Relaxed structures from a DFT study of Ni on Mo's site in MoS2 (R3m)

They can include metastable forms and reference structures, such as a clean host or a free molecule. Learned potentials proposed many of the starting structures, and made any amorphous part.

A periodic cell (Mo31NiS64, charge -2, atomic moments summing to 1.8 μB), relaxed in r2SCAN+rVV10:
96
Lattice="-12.7017 0 0 -6.3508 -11 0 -6.3508 -3.6667 12.3898" pbc="T T T"
Mo -15.82 -10.995 0.029
Mo -9.583 -10.993 0.028
Mo -12.703 -5.511 0.015
Mo -7.936 -2.75 0.013
Mo -4.768 -2.751 0.013
Mo -6.352 -0.017 0.004
Mo -14.335 -2.799 0.063
Mo -11.07 -2.799 0.063
Ni -12.7 -0.586 0.225
S -6.353 -9.308 1.317
S -12.702 -9.165 1.542
S -15.919 -9.146 1.525
S -9.485 -9.144 1.525
S -11.1 -6.427 1.55
S -7.92 -6.433 1.526
S -4.783 -6.435 1.526
S -14.303 -6.429 1.551
S -12.702 -3.704 1.591
S -9.485 -3.7 1.593
S -6.352 -3.676 1.559
S -3.216 -3.701 1.591
S -11.053 -0.972 1.631
S -1.645 -0.969 1.63
S -7.916 -0.925 1.582
S -4.785 -0.923 1.58
S -19.052 -10.999 4.638
S -15.874 -10.999 4.641
S -12.701 -10.996 4.636
S -9.528 -10.999 4.641
S -17.467 -8.251 4.638
S -7.935 -8.251 4.638
S -14.291 -8.248 4.638
S -11.112 -8.248 4.638
S -15.879 -5.498 4.644
S -12.701 -5.499 4.642
S -9.524 -5.498 4.645
S -6.351 -5.498 4.644
S -14.291 -2.751 4.642
S -11.112 -2.751 4.643
S -7.937 -2.745 4.645
S -4.766 -2.745 4.644
Mo -15.877 -12.832 6.199
Mo -12.703 -12.825 6.2
Mo -9.528 -12.832 6.198
Mo -17.465 -10.085 6.194
Mo -14.287 -10.081 6.194
Mo -11.117 -10.081 6.194
Mo -7.939 -10.085 6.194
Mo -15.879 -7.331 6.195
Mo -12.702 -7.331 6.194
Mo -9.525 -7.332 6.196
Mo -6.351 -7.334 6.194
Mo -14.29 -4.581 6.199
Mo -11.115 -4.581 6.199
Mo -7.939 -4.578 6.197
Mo -4.765 -4.579 6.197
Mo -12.702 -1.834 6.195
S -17.465 -8.251 7.749
S -7.938 -8.251 7.75
S -14.29 -8.248 7.75
S -19.053 -11 7.752
S -15.875 -10.997 7.754
S -12.702 -10.991 7.755
S -9.528 -10.997 7.754
S -11.114 -8.248 7.75
S -15.882 -5.498 7.755
S -12.702 -5.501 7.754
S -9.523 -5.499 7.756
S -6.351 -5.499 7.751
S -14.29 -2.749 7.755
S -11.114 -2.749 7.755
S -7.937 -2.746 7.758
S -4.766 -2.746 7.757
S -12.703 -12.675 10.69
S -22.228 -12.853 10.822
S -15.877 -12.852 10.823
S -19.053 -12.842 10.84
S -20.64 -10.076 10.84
S -17.464 -10.075 10.841
S -14.3 -10.025 10.799
S -11.104 -10.028 10.799
S -15.882 -7.312 10.842
S -12.702 -7.309 10.835
S -9.522 -7.314 10.843
S -14.29 -4.593 10.839
S -11.112 -4.592 10.84
S -19.052 -7.32 10.89
S -17.559 -4.523 11.024
S -7.84 -4.52 11.024
Mo -14.279 -11.873 12.305
Mo -11.126 -11.875 12.304
Mo -20.65 -11.916 12.381
Mo -17.457 -11.916 12.381
Mo -9.539 -9.153 12.388
Mo -15.864 -9.15 12.387
Mo -12.702 -9.146 12.366

A periodic cell (Mo15NiS32, atomic moments summing to 1.6 μB), relaxed in r2SCAN+rVV10:
48
Lattice="6.3508 -3.6667 -6.1949 0 7.3333 -6.1949 6.3508 3.6667 6.1949" pbc="T T T"
S 7.939 0.952 -7.761
S 4.767 6.401 -7.766
S 7.946 6.41 -7.751
S 6.347 -1.783 -7.727
S 6.351 3.674 -7.747
Mo 7.93 -0.858 -6.205
Mo 3.178 1.837 -6.2
Mo 6.344 1.843 -6.198
Mo 9.521 1.842 -6.196
Mo 4.751 4.581 -6.199
Mo 7.947 4.583 -6.194
Mo 3.198 7.294 -6.205
Mo 6.341 7.326 -6.196
Mo 9.504 7.33 -6.183
S 6.348 -1.793 -4.691
S 1.509 6.425 -4.735
S 11.201 6.444 -4.711
S 4.76 0.938 -4.631
S 7.937 0.945 -4.637
S 3.171 3.66 -4.631
S 6.348 3.674 -4.646
S 9.526 3.664 -4.627
S 4.758 6.402 -4.632
S 7.935 6.407 -4.634
S 3.157 1.821 -1.556
S 6.341 1.823 -1.558
S 9.524 1.824 -1.552
S 4.752 4.565 -1.556
S 7.937 4.564 -1.553
S 11.109 4.608 -1.572
S 3.178 7.333 -1.564
S 6.338 7.285 -1.567
S 9.525 7.321 -1.574
S 7.879 10.087 -1.489
S 4.885 10.123 -1.425
Ni 0.332 0.268 -0.025
Mo 4.751 2.735 -0.005
Mo 7.93 2.733 -0.001
Mo 11.072 2.806 -0.006
Mo 6.34 5.472 -0.001
Mo 4.778 8.185 0.004
Mo 7.921 8.157 -0.008
S 3.154 1.82 1.542
S 7.939 4.566 1.55
S 6.337 1.824 1.553
S 9.524 1.835 1.557
S 4.75 4.561 1.553
S 6.347 7.284 1.563

A periodic cell (Mo31NiS64, charge -3, atomic moments summing to 0.9 μB), relaxed in r2SCAN+rVV10:
96
Lattice="-12.7017 0 0 -6.3508 -11 0 -6.3508 -3.6667 12.3898" pbc="T T T"
Mo -15.793 -10.985 0.016
Mo -9.611 -10.983 0.015
Mo -14.294 -8.238 0.015
Mo -11.114 -8.238 0.014
Mo -7.95 -8.206 0.014
Mo -4.757 -8.214 0.015
Mo -12.704 -5.497 0.012
Mo -9.515 -5.481 0.01
Mo -6.351 -5.484 0.009
Mo -3.186 -5.481 0.01
Mo -11.054 -2.784 0.014
Mo -1.645 -2.781 0.013
Mo -7.931 -2.742 0.01
Mo -4.769 -2.739 0.009
Ni -12.692 -0.621 0.02
Mo -6.353 -0.017 0.011
S -11.117 -0.897 1.512
S -1.57 -0.882 1.504
S -15.892 -9.153 1.559
S -12.704 -9.166 1.563
S -9.516 -9.151 1.557
S -6.357 -9.138 1.561
S -14.294 -6.407 1.566
S -11.113 -6.406 1.566
S -7.938 -6.393 1.569
S -4.766 -6.398 1.568
S -12.702 -3.661 1.556
S -9.5 -3.668 1.581
S -6.349 -3.656 1.564
S -3.199 -3.667 1.581
S -7.917 -0.924 1.592
S -4.785 -0.921 1.591
S -19.052 -10.989 4.624
S -15.877 -10.994 4.63
S -12.701 -10.989 4.629
S -9.526 -10.993 4.63
S -17.466 -8.241 4.621
S -14.289 -8.241 4.629
S -11.113 -8.24 4.63
S -7.937 -8.241 4.622
S -15.876 -5.488 4.632
S -12.701 -5.488 4.633
S -9.527 -5.489 4.634
S -6.35 -5.487 4.629
S -14.289 -2.738 4.631
S -11.114 -2.739 4.631
S -7.938 -2.738 4.634
S -4.763 -2.738 4.635
Mo -19.052 -12.821 6.186
Mo -15.877 -12.824 6.188
Mo -12.702 -12.821 6.188
Mo -9.527 -12.824 6.188
Mo -17.466 -10.072 6.181
Mo -14.289 -10.075 6.183
Mo -11.115 -10.075 6.185
Mo -7.937 -10.072 6.181
Mo -15.879 -7.322 6.184
Mo -12.702 -7.323 6.185
Mo -9.525 -7.324 6.186
Mo -6.351 -7.324 6.177
Mo -14.289 -4.572 6.188
Mo -11.115 -4.571 6.189
Mo -7.938 -4.571 6.187
Mo -4.764 -4.572 6.186
S -19.052 -10.987 7.739
S -15.878 -10.988 7.741
S -12.703 -10.992 7.747
S -9.525 -10.989 7.741
S -17.467 -8.239 7.737
S -14.29 -8.241 7.739
S -11.114 -8.241 7.74
S -7.936 -8.24 7.738
S -15.88 -5.49 7.744
S -12.702 -5.49 7.743
S -9.524 -5.489 7.745
S -6.351 -5.492 7.74
S -14.289 -2.74 7.745
S -11.115 -2.739 7.746
S -7.936 -2.739 7.748
S -4.767 -2.739 7.748
S -12.707 -12.791 10.847
S -20.643 -10.076 10.849
S -17.464 -10.075 10.849
S -14.288 -10.063 10.844
S -11.117 -10.069 10.845
S -15.854 -7.332 10.83
S -12.701 -7.322 10.844
S -9.546 -7.331 10.83
S -14.27 -4.587 10.822
S -11.132 -4.583 10.822
S -22.241 -12.82 10.861
S -19.055 -12.829 10.854
S -15.867 -12.818 10.862
S -19.051 -7.327 10.861
S -17.473 -4.555 10.915
S -7.914 -4.541 10.921

A periodic cell (Mo31NiS64, charge -3, atomic moments summing to 0.9 μB), relaxed in r2SCAN+rVV10:
96
Lattice="-12.7017 0 0 -6.3508 -11 0 -6.3508 -3.6667 12.3898" pbc="T T T"
Mo -15.804 -10.999 0.014
Mo -9.599 -11 0.013
Mo -14.295 -8.253 0.005
Mo -11.11 -8.253 0.004
Mo -12.703 -5.505 0.008
Mo -9.507 -5.477 0.003
Mo -3.194 -5.478 0.004
Mo -11.055 -2.792 0.019
Mo -1.646 -2.792 0.019
Mo -7.93 -2.744 0.007
Mo -4.774 -2.742 0.007
Mo -6.353 -0.035 0.005
Ni -12.697 -0.66 0.057
S -15.9 -9.159 1.545
S -12.703 -9.174 1.549
S -9.504 -9.159 1.543
S -6.352 -9.149 1.515
S -11.109 -0.918 1.532
S -1.586 -0.912 1.529
S -14.299 -6.419 1.552
S -11.106 -6.418 1.551
S -7.93 -6.405 1.554
S -4.773 -6.406 1.554
S -12.701 -3.676 1.556
S -9.496 -3.676 1.581
S -6.351 -3.659 1.563
S -3.206 -3.676 1.58
S -7.921 -0.926 1.589
S -4.781 -0.923 1.587
S -19.052 -10.993 4.633
S -15.877 -10.997 4.639
S -12.701 -10.994 4.636
S -9.525 -10.997 4.64
S -17.466 -8.245 4.634
S -14.29 -8.245 4.635
S -11.112 -8.245 4.635
S -7.936 -8.245 4.634
S -15.879 -5.494 4.641
S -12.701 -5.494 4.637
S -9.525 -5.495 4.642
S -6.351 -5.494 4.642
S -14.29 -2.743 4.638
S -11.112 -2.743 4.638
S -7.937 -2.743 4.645
S -4.765 -2.743 4.644
Mo -19.052 -12.827 6.195
Mo -15.877 -12.828 6.199
Mo -12.703 -12.823 6.199
Mo -9.528 -12.829 6.198
Mo -17.466 -10.078 6.193
Mo -14.287 -10.078 6.192
Mo -11.116 -10.077 6.194
Mo -7.938 -10.077 6.193
Mo -15.878 -7.327 6.195
Mo -12.702 -7.329 6.192
Mo -9.525 -7.329 6.196
Mo -6.351 -7.33 6.193
Mo -14.289 -4.577 6.196
Mo -11.115 -4.575 6.196
Mo -7.939 -4.575 6.199
Mo -4.765 -4.576 6.198
S -19.052 -10.994 7.752
S -15.876 -10.993 7.754
S -12.702 -10.992 7.759
S -9.527 -10.994 7.753
S -17.465 -8.246 7.752
S -14.289 -8.245 7.751
S -11.115 -8.245 7.751
S -7.938 -8.246 7.753
S -15.879 -5.494 7.755
S -12.701 -5.496 7.751
S -9.525 -5.494 7.755
S -6.352 -5.496 7.755
S -14.289 -2.744 7.754
S -11.114 -2.744 7.755
S -7.936 -2.742 7.761
S -4.767 -2.743 7.761
S -22.24 -12.835 10.849
S -15.864 -12.834 10.849
S -12.702 -12.752 10.806
S -20.646 -10.083 10.85
S -17.459 -10.082 10.85
S -14.287 -10.057 10.833
S -11.117 -10.06 10.833
S -15.857 -7.33 10.827
S -12.702 -7.317 10.836
S -9.546 -7.33 10.828
S -14.279 -4.59 10.819
S -11.124 -4.588 10.821
S -19.053 -12.841 10.851
S -19.052 -7.331 10.863
S -17.496 -4.553 10.934
S -7.899 -4.549 10.936
Mo -14.292 -11.873 12.379
Mo -11.113 -11.874 12.38
Mo -12.702 -9.137 12.388

A periodic cell (Mo15NiS32, charge -1, atomic moments summing to 0.9 μB), relaxed in r2SCAN+rVV10:
48
Lattice="6.3508 -3.6667 -6.1949 0 7.3333 -6.1949 6.3508 3.6667 6.1949" pbc="T T T"
S 4.763 0.953 -7.755
S 7.937 0.953 -7.756
S 6.349 3.679 -7.759
S 6.35 -1.742 -7.739
S 1.572 6.39 -7.688
S 11.126 6.389 -7.689
Mo 4.785 -0.87 -6.199
Mo 7.917 -0.87 -6.199
Mo 3.181 1.839 -6.193
Mo 9.518 1.838 -6.194
Mo 6.349 1.862 -6.196
Mo 1.644 4.523 -6.193
Mo 11.055 4.522 -6.194
Mo 4.769 4.581 -6.198
Mo 7.93 4.581 -6.198
Mo 6.35 7.32 -6.199
S 6.35 -1.76 -4.664
S 1.583 6.383 -4.688
S 11.113 6.38 -4.687
S 7.935 0.95 -4.634
S 4.765 0.95 -4.633
S 3.205 3.649 -4.622
S 9.494 3.649 -4.622
S 6.35 3.682 -4.635
S 4.773 6.409 -4.634
S 7.926 6.408 -4.634
S 4.771 -0.925 -1.566
S 7.928 -0.926 -1.566
S 6.35 1.826 -1.551
S 4.758 4.57 -1.551
S 7.941 4.57 -1.551
S 3.148 7.314 -1.572
S 9.55 7.315 -1.571
S 3.149 1.828 -1.55
S 9.552 1.828 -1.549
S 6.35 7.306 -1.542
Mo 3.216 0.002 -0.001
Mo 9.482 0 -0.002
Mo 4.75 2.739 -0.001
Mo 7.95 2.739 -0.001
Mo 6.35 5.474 0.004
Ni 6.348 10.327 0.014
S 3.151 1.83 1.546
S 6.35 1.824 1.545
S 9.55 1.829 1.545
S 6.349 7.307 1.548
S 4.758 4.569 1.557
S 7.942 4.569 1.558

A periodic cell (Mo31NiS64, charge -1, atomic moments summing to 0.9 μB), relaxed in r2SCAN+rVV10:
96
Lattice="-12.7017 0 0 -6.3508 -11 0 -6.3508 -3.6667 12.3898" pbc="T T T"
Mo -15.837 -10.993 -0.001
Mo -9.57 -10.992 0.001
Mo -12.704 -5.509 0
Mo -11.059 -2.788 0.002
Mo -1.646 -2.788 0.002
Mo -7.934 -2.748 -0.001
Mo -4.769 -2.749 -0.001
Ni -12.702 -0.641 0.013
S -15.9 -9.166 1.548
S -12.703 -9.169 1.547
S -9.505 -9.164 1.548
S -6.356 -9.096 1.543
S -4.766 -6.394 1.55
S -12.703 -3.678 1.548
S -11.12 -0.933 1.508
S -1.581 -0.93 1.51
S -14.295 -6.424 1.552
S -11.112 -6.423 1.551
S -7.94 -6.39 1.552
S -9.503 -3.678 1.569
S -6.351 -3.653 1.559
S -3.199 -3.679 1.568
S -7.929 -0.918 1.561
S -4.772 -0.918 1.561
S -19.053 -10.994 4.636
S -15.877 -10.999 4.638
S -12.702 -10.998 4.637
S -9.526 -10.998 4.638
S -17.465 -8.245 4.636
S -14.291 -8.245 4.637
S -11.113 -8.245 4.637
S -7.939 -8.245 4.636
S -15.879 -5.495 4.641
S -12.702 -5.495 4.639
S -9.525 -5.496 4.641
S -6.351 -5.496 4.639
S -14.291 -2.745 4.639
S -11.113 -2.746 4.639
S -7.938 -2.746 4.643
S -4.764 -2.746 4.642
Mo -19.054 -12.829 6.192
Mo -15.877 -12.83 6.196
Mo -12.703 -12.827 6.196
Mo -9.528 -12.829 6.195
Mo -17.466 -10.078 6.191
Mo -14.289 -10.079 6.19
Mo -11.116 -10.079 6.191
Mo -7.94 -10.078 6.191
Mo -15.879 -7.329 6.194
Mo -12.703 -7.329 6.191
Mo -9.527 -7.329 6.195
Mo -6.352 -7.331 6.191
Mo -14.29 -4.579 6.194
Mo -11.115 -4.579 6.195
Mo -7.939 -4.58 6.195
Mo -4.765 -4.579 6.195
S -19.053 -10.996 7.746
S -15.877 -10.995 7.748
S -9.528 -10.995 7.748
S -17.466 -8.247 7.748
S -14.289 -8.247 7.747
S -11.115 -8.247 7.748
S -7.939 -8.247 7.749
S -12.702 -5.497 7.748
S -6.352 -5.499 7.749
S -14.29 -2.746 7.749
S -11.116 -2.746 7.749
S -12.702 -10.994 7.751
S -15.878 -5.496 7.752
S -9.526 -5.496 7.753
S -7.937 -2.746 7.752
S -4.766 -2.745 7.752
S -22.249 -12.834 10.837
S -19.053 -12.835 10.84
S -15.857 -12.832 10.838
S -12.707 -12.75 10.832
S -20.644 -10.089 10.837
S -17.463 -10.088 10.839
S -14.291 -10.054 10.835
S -11.115 -10.058 10.837
S -19.053 -7.343 10.846
S -15.856 -7.341 10.822
S -12.701 -7.318 10.829
S -9.547 -7.342 10.822
S -14.281 -4.584 10.827
S -11.12 -4.584 10.828
S -17.481 -4.591 10.896
S -7.922 -4.588 10.895
Mo -20.652 -11.919 12.388
Mo -17.455 -11.919 12.388
Mo -14.273 -11.876 12.384
Mo -11.131 -11.883 12.384
Mo -15.873 -9.151 12.388
Mo -9.53 -9.153 12.388
Mo -12.704 -9.138 12.387
Mo -12.702 -3.674 12.388

A periodic cell (Mo15NiS32, charge +1, atomic moments summing to 0.7 μB), relaxed in r2SCAN+rVV10:
48
Lattice="6.3508 -3.6667 -6.1949 0 7.3333 -6.1949 6.3508 3.6667 6.1949" pbc="T T T"
S 4.757 0.955 -7.754
S 6.345 -1.806 -7.737
S 3.173 3.689 -7.726
S 6.347 3.675 -7.735
S 4.765 6.417 -7.732
S 1.492 6.496 -7.569
Mo 4.769 -0.871 -6.211
Mo 3.179 1.84 -6.179
Mo 6.359 1.837 -6.191
Mo 4.771 4.588 -6.17
Mo 7.941 4.589 -6.188
Mo 3.228 7.332 -6.151
Mo 6.363 7.341 -6.178
Mo 9.485 7.305 -6.209
Mo 1.611 4.565 -6.137
S 6.363 -1.872 -4.732
S 11.161 6.451 -4.719
S 4.772 0.921 -4.633
S 7.944 0.925 -4.631
S 3.202 3.654 -4.601
S 6.364 3.663 -4.629
S 9.53 3.672 -4.632
S 1.61 6.411 -4.604
S 4.795 6.412 -4.598
S 7.945 6.412 -4.62
S 7.911 -0.923 -1.566
S 9.524 1.84 -1.556
S 1.599 4.605 -1.56
S 3.174 7.332 -1.554
S 11.101 -0.904 -1.541
S 3.191 1.831 -1.536
S 6.358 1.838 -1.546
S 4.779 4.583 -1.54
S 7.944 4.587 -1.542
S 6.373 7.339 -1.528
Ni 12.336 0.211 -0.082
Mo 4.782 2.748 0.016
Mo 7.944 2.75 0.008
Mo 1.63 2.792 -0.006
Mo 3.185 5.503 0.006
Mo 6.365 5.499 0.018
Mo 4.764 8.216 -0.001
S 9.549 1.831 1.547
S 6.37 1.838 1.577
S 3.182 1.853 1.573
S 4.771 4.583 1.568
S 7.949 4.575 1.573
S 6.347 7.325 1.579

A periodic cell (Mo15NiS32, charge +1, atomic moments summing to 0.7 μB), relaxed in r2SCAN+rVV10:
48
Lattice="6.3508 -3.6667 -6.1949 0 7.3333 -6.1949 6.3508 3.6667 6.1949" pbc="T T T"
S 6.334 3.665 -7.759
S 9.501 3.658 -7.767
S 1.554 6.433 -7.681
S 11.112 6.431 -7.687
Mo 6.335 1.825 -6.215
Mo 9.51 1.828 -6.212
Mo 1.614 4.565 -6.195
Mo 4.748 4.58 -6.206
Mo 7.922 4.58 -6.207
Mo 11.06 4.564 -6.196
S 6.327 -1.97 -4.817
S 4.749 0.911 -4.655
S 7.919 0.907 -4.656
S 6.336 3.658 -4.657
S 1.584 6.402 -4.681
S 11.082 6.403 -4.679
S 3.182 3.646 -4.639
S 9.49 3.648 -4.641
S 4.767 6.409 -4.637
S 7.905 6.408 -4.638
S 4.765 -0.929 -1.582
S 7.902 -0.93 -1.585
S 3.172 1.831 -1.584
S 6.334 1.832 -1.575
S 9.501 1.834 -1.584
S 1.575 4.595 -1.586
S 4.752 4.586 -1.572
S 7.918 4.587 -1.573
S 11.095 4.591 -1.585
S 6.338 7.349 -1.555
S 9.52 7.327 -1.572
S 12.69 1.799 -1.522
Mo 3.226 0.024 -0.012
Mo 6.335 -0.004 -0.015
Mo 9.441 0.02 -0.017
Mo 1.597 2.766 -0.036
Mo 4.747 2.751 -0.019
Mo 7.923 2.75 -0.021
Mo 11.069 2.767 -0.03
Mo 6.336 5.502 -0.014
Mo 9.511 5.495 -0.018
Ni 6.331 10.592 0.033
S 3.164 1.84 1.543
S 6.337 1.836 1.535
S 9.5 1.837 1.543
S 4.751 4.584 1.539
S 7.92 4.582 1.538
S 6.335 7.331 1.549

A periodic cell (Mo15NiS32, charge -1, atomic moments summing to 0.9 μB), relaxed in r2SCAN+rVV10:
48
Lattice="6.3508 -3.6667 -6.1949 0 7.3333 -6.1949 6.3508 3.6667 6.1949" pbc="T T T"
S 6.382 3.646 -7.755
S 4.79 0.89 -7.736
S 7.972 6.4 -7.743
S 6.373 -1.956 -7.554
S 11.244 6.456 -7.551
Mo 3.193 1.831 -6.211
Mo 6.365 1.826 -6.187
Mo 4.778 4.57 -6.238
Mo 7.949 4.572 -6.188
Mo 6.365 7.321 -6.203
Mo 4.78 -0.868 -6.128
Mo 9.49 7.28 -6.129
S 1.381 6.525 -4.929
S 3.153 3.701 -4.698
S 4.715 6.41 -4.699
S 6.352 -1.742 -4.566
S 7.959 0.927 -4.618
S 4.76 0.973 -4.61
S 9.532 3.642 -4.622
S 6.343 3.668 -4.648
S 7.89 6.389 -4.608
S 11.046 6.369 -4.565
S 4.82 -0.934 -1.603
S 6.386 1.821 -1.564
S 3.179 1.855 -1.598
S 1.592 4.586 -1.563
S 4.766 4.575 -1.568
S 7.963 4.552 -1.564
S 3.178 7.327 -1.56
S 6.332 7.304 -1.6
S 9.568 7.288 -1.606
S 9.573 1.8 -1.495
Mo 3.184 -0.016 -0.127
Mo 7.944 8.231 -0.122
Mo 4.78 2.73 -0.026
Mo 7.955 2.733 0.012
Mo 1.645 2.789 0.016
Mo 3.179 5.496 0.001
Mo 6.372 5.482 -0.027
Mo 4.772 8.168 0.015
Ni 12.233 0.274 0.25
S 3.197 1.786 1.51
S 6.348 1.821 1.549
S 4.785 4.564 1.537
S 7.95 4.582 1.543
S 6.404 7.324 1.516
S 9.523 1.832 1.59
S 8.077 2.661 4.456

A periodic cell (Mo15NiS32, charge +2), relaxed in HSE06:
48
Lattice="6.3508 -3.6667 -6.1949 0 7.3333 -6.1949 6.3508 3.6667 6.1949" pbc="T T T"
S 4.762 0.929 -7.748
S 3.179 3.666 -7.743
S 6.367 3.68 -7.736
S 9.549 3.705 -7.668
S 7.966 6.406 -7.689
S 11.212 6.484 -7.496
Mo 4.794 -0.896 -6.224
Mo 6.36 1.84 -6.214
Mo 1.622 4.6 -6.213
Mo 4.77 4.593 -6.21
Mo 7.918 4.575 -6.153
Mo 9.492 7.283 -6.079
Mo 11.058 4.596 -6.045
S 6.378 -1.924 -4.817
S 1.509 6.497 -4.816
S 4.778 0.915 -4.683
S 7.942 0.896 -4.682
S 3.183 3.683 -4.676
S 4.745 6.427 -4.671
S 9.459 3.595 -4.6
S 6.318 3.653 -4.65
S 7.858 6.4 -4.595
S 10.883 6.271 -4.422
S 1.666 -0.914 -1.614
S 4.827 -0.918 -1.577
S 0.049 1.915 -1.621
S 3.235 1.87 -1.595
S 1.619 4.647 -1.574
S 6.395 1.839 -1.541
S 9.553 1.782 -1.493
S 4.795 4.612 -1.537
S 7.934 4.584 -1.527
S 6.316 7.389 -1.473
Ni 0.375 0.214 -0.247
Mo 3.231 0.004 -0.076
Mo 1.619 2.789 -0.074
Mo 6.356 0.01 0.004
Mo 7.967 2.745 0.015
Mo 4.795 2.762 -0.021
Mo 3.191 5.493 0.007
Mo 6.361 5.521 0.022
Mo 9.525 5.502 -0.013
S 3.183 1.836 1.48
S 6.357 1.844 1.54
S 4.781 4.574 1.544
S 7.958 4.588 1.545
S 9.564 1.84 1.567
S 6.381 7.353 1.58

A periodic cell (Mo15NiS32, charge +1, net moment 1 μB), relaxed in HSE06:
48
Lattice="6.3508 -3.6667 -6.1949 0 7.3333 -6.1949 6.3508 3.6667 6.1949" pbc="T T T"
S 4.767 0.947 -7.753
S 6.369 3.689 -7.739
S 9.55 3.706 -7.686
S 7.987 6.413 -7.685
S 11.267 6.495 -7.468
Mo 4.793 -0.866 -6.225
Mo 3.184 1.842 -6.209
Mo 6.365 1.853 -6.215
Mo 4.768 4.596 -6.214
Mo 7.929 4.58 -6.16
Mo 11.092 4.559 -6.074
Mo 9.52 7.264 -6.06
S 6.393 -1.872 -4.82
S 1.476 6.501 -4.842
S 4.784 0.935 -4.678
S 7.947 0.918 -4.681
S 3.183 3.686 -4.672
S 6.324 3.665 -4.656
S 4.74 6.426 -4.676
S 9.477 3.612 -4.602
S 7.863 6.397 -4.601
S 10.919 6.289 -4.445
S 1.644 -0.912 -1.605
S 4.823 -0.918 -1.577
S 3.229 1.865 -1.593
S 0.049 1.967 -1.63
S 1.623 4.67 -1.579
S 9.53 7.334 -1.558
S 6.399 1.835 -1.541
S 9.572 1.778 -1.48
S 4.791 4.604 -1.538
S 7.946 4.569 -1.525
S 6.322 7.35 -1.496
Ni 0.416 0.297 -0.242
Mo 3.225 -0.008 -0.077
Mo 1.621 2.823 -0.081
Mo 6.357 0.009 0
Mo 7.969 2.734 0.019
Mo 4.795 2.757 -0.023
Mo 3.194 5.505 0.005
Mo 6.365 5.499 0.017
Mo 7.951 8.223 -0.024
S 3.176 1.834 1.47
S 6.355 1.838 1.539
S 4.778 4.568 1.54
S 7.966 4.579 1.542
S 9.583 1.846 1.566
S 6.391 7.327 1.572

A periodic cell (Mo15NiS32), relaxed in HSE06:
48
Lattice="6.3508 -3.6667 -6.1949 0 7.3333 -6.1949 6.3508 3.6667 6.1949" pbc="T T T"
S 4.763 0.943 -7.76
S 3.196 3.655 -7.76
S 6.375 3.681 -7.73
S 9.55 3.709 -7.678
S 7.984 6.413 -7.682
S 11.292 6.524 -7.456
Mo 3.187 1.84 -6.207
Mo 6.357 1.84 -6.211
Mo 9.532 1.836 -6.186
Mo 4.772 4.589 -6.209
Mo 7.933 4.581 -6.154
Mo 6.351 7.332 -6.188
Mo 11.083 4.573 -6.065
Mo 9.501 7.315 -6.074
S 6.353 -1.926 -4.839
S 1.492 6.473 -4.843
S 4.778 0.931 -4.664
S 7.935 0.902 -4.677
S 3.195 3.673 -4.661
S 6.329 3.656 -4.655
S 4.744 6.417 -4.669
S 9.476 3.615 -4.599
S 7.879 6.403 -4.6
S 10.943 6.306 -4.447
S 1.666 -0.943 -1.606
S 4.827 -0.928 -1.575
S 0.02 1.928 -1.609
S 3.211 1.856 -1.586
S 1.611 4.653 -1.572
S 6.378 1.831 -1.533
S 9.529 1.789 -1.488
S 4.778 4.603 -1.532
S 7.934 4.582 -1.522
S 6.308 7.363 -1.483
Ni 0.45 0.263 -0.242
Mo 3.23 -0.023 -0.074
Mo 1.599 2.805 -0.074
Mo 7.944 2.748 0.019
Mo 4.776 2.754 -0.019
Mo 11.095 2.806 -0.027
Mo 6.353 5.504 0.021
Mo 7.979 8.204 -0.025
S 3.16 1.822 1.474
S 6.338 1.836 1.54
S 4.765 4.568 1.543
S 7.956 4.59 1.543
S 9.548 1.862 1.567
S 6.384 7.335 1.57

A periodic cell (Mo15NiS32, charge -1, net moment 1 μB), relaxed in HSE06:
48
Lattice="6.3508 -3.6667 -6.1949 0 7.3333 -6.1949 6.3508 3.6667 6.1949" pbc="T T T"
S 4.753 0.986 -7.784
S 3.175 3.7 -7.72
S 6.353 3.702 -7.734
S 9.531 3.7 -7.722
S 4.777 6.415 -7.742
S 7.931 6.415 -7.742
S 1.5 6.498 -7.532
S 11.208 6.498 -7.533
Mo 3.186 1.848 -6.208
Mo 6.355 1.85 -6.232
Mo 9.522 1.849 -6.209
Mo 4.771 4.595 -6.185
Mo 7.938 4.595 -6.185
Mo 6.355 7.326 -6.2
Mo 1.653 4.577 -6.132
Mo 11.056 4.576 -6.133
S 6.356 -2.055 -4.948
S 4.788 0.884 -4.71
S 7.922 0.885 -4.71
S 6.355 3.66 -4.663
S 3.23 3.636 -4.626
S 9.478 3.637 -4.627
S 1.675 6.377 -4.593
S 4.799 6.427 -4.632
S 7.91 6.427 -4.633
S 11.031 6.376 -4.594
S 0.003 2.021 -1.704
S 3.203 1.833 -1.582
S 9.506 1.833 -1.581
S 1.604 4.652 -1.59
S 6.354 1.834 -1.549
S 4.778 4.618 -1.544
S 7.929 4.618 -1.543
S 6.354 7.393 -1.475
Mo 1.601 2.776 -0.123
Mo 11.112 2.776 -0.124
Mo 3.26 0.036 0.018
Mo 9.45 0.035 0.017
Mo 4.766 2.771 -0.027
Mo 7.944 2.77 -0.027
Mo 6.354 5.52 0.015
Ni 6.353 10.462 0.247
S 3.154 1.883 1.494
S 6.355 1.851 1.509
S 9.556 1.882 1.493
S 4.758 4.591 1.525
S 7.95 4.59 1.526
S 6.354 7.334 1.57
